Crystal record: SnGe2C2 (R3m)

SnGe2C2 was modelled from SnGe2Si2 (R3m; itself made from Ge by substitution) by replacing Si by C.

Method
We optimised the atoms and lattice with plane-wave PBE in VASP, keeping the symmetry. For comparison we relaxed it with the machine-learned potential PET-OMAD-S.

Computing times, on virtual CPUs of a shared server
Method | k-points | One run
PBE (VASP) | 10×10×10 | 2.8 min on 8 CPUs
rSCAN (VASP) | 10×10×10 | 11 min on 12 CPUs
PET-OMAD-S | n/a | under 1 s on 1 CPU
One run is the wall time to compute the 10-atom cell from scratch, at fixed geometry with those k-points, plus any analysis of its bands, orbitals and charges, which differs between methods.

An atom moved by 1.8 Å as the cell relaxed, so its bonds may not be those that it was built with. The cell's proportions changed by 50% as it relaxed. A machine-learned potential finds that this structure, once disturbed, distorts and gains at least 282 meV per atom. The density of states is a broadened average over interpolated bands, and can be 20% or more from the value at the Fermi level itself. The formation energy's elemental references include diamond-cubic C.

Structure
The crystal is trigonal (R3m). Its primitive cell in JSON:
{"lattice_angstrom": [[1.5496, 2.684, 0.0], [-1.5496, 2.684, 0.0], [0.0, -1.7893, 19.0348]], "species": ["C", "C", "C", "C", "Ge", "Ge", "Ge", "Ge", "Sn", "Sn"], "fractional": [[0.0087, 0.0087, 0.026], [0.6283, 0.6283, 0.885], [0.3778, 0.3778, 0.1335], [0.035, 0.035, 0.1051], [0.6618, 0.6618, 0.9855], [0.8386, 0.8386, 0.5158], [0.7911, 0.7911, 0.3734], [0.4136, 0.4136, 0.2408], [0.2746, 0.2746, 0.8237], [0.2204, 0.2204, 0.6611]]}

Properties
Formation energy (eV/atom): PBE gives 0.846, PET-OMAD-S gives 0.817
Volume per atom (Å³): PBE gives 15.83, PET-OMAD-S gives 15.35
Density of states at E_F (states/eV per atom): PBE gives 0.29

It has no band gap in PBE, and the states at the Fermi level are mainly Ge p and C p.

Stability
At 0 K, PET-OMAD-S finds it unstable, with imaginary vibration at the zone centre (down to 37i cm⁻¹). In PBE it is unstable against its elements.